Orthorhombic RuSb4 from first principles

RuSb4 was derived from FeP4 (C2221) by replacing Fe by Ru, then replacing P by Sb.

We optimised the atoms and lattice with plane-wave HSE06 in our DFT code, keeping the symmetry. For comparison we relaxed it with r2SCAN (our DFT code) and the hybrid HSE12s+SOC (our DFT code).

Computing times, on virtual CPUs of a shared AMD EPYC server
Method | k-points | One run
HSE06 (our DFT code) | 5×5×4 | 2.5 min on 4 CPUs
r2SCAN (our DFT code) | 5×5×4 | 1.7 min on 1 CPU
r2SCAN+D3(BJ) (our DFT code) | 5×5×4 | 52 s on 1 CPU
TASK (GPAW) | 5×5×4 | not given
HSE12s+SOC (our DFT code) | 3×3×3 | 4 min on 8 CPUs
One run is the wall time to compute the 10-atom cell from scratch, at fixed geometry with those k-points, plus any analysis of its bands, orbitals and charges, which differs between methods. Semilocal runs correct the energies, forces and stresses of HSE12s+SOC (our DFT code) for a coarse k-mesh, and a single run's time leaves them out.

HSE12s is a refit of the screened hybrid HSE06, with more exact exchange of half the range.

The crystal is orthorhombic (C2221). Its primitive cell in JSON:
{"lattice_angstrom": [[3.0571, -6.1657, 0.0], [3.0571, 6.1657, 0.0], [0.0, 0.0, 6.6286]], "species": ["Sb", "Sb", "Sb", "Sb", "Sb", "Sb", "Sb", "Sb", "Ru", "Ru"], "fractional": [[0.9903, 0.374, 0.1164], [0.0097, 0.626, 0.6164], [0.374, 0.9903, 0.8836], [0.626, 0.0097, 0.3836], [0.7486, 0.7009, 0.2079], [0.2514, 0.2991, 0.7079], [0.7009, 0.7486, 0.7921], [0.2991, 0.2514, 0.2921], [0.8177, 0.1823, 0.75], [0.1823, 0.8177, 0.25]]}

Property | HSE06 | r2SCAN | HSE12s+SOC
Band gap (eV) | 0.79 | 0.34 | 0.85
Formation energy (eV/atom) | −0.221 | −0.125 | n/a
Volume per atom (Å³) | 24.99 | 25.52 | 24.93
Harmonic-mean electron mass (m_e) | n/a | 0.339 | 0.440
Harmonic-mean hole mass (m_e) | n/a | 0.75 | n/a

In HSE06 the gap is indirect. Local-orbital optB88-vdW in the program CP2K disagrees on the band gap, giving 0.05 eV.

At 0 K, PBEsol in our DFT code finds no imaginary vibration at the zone centre.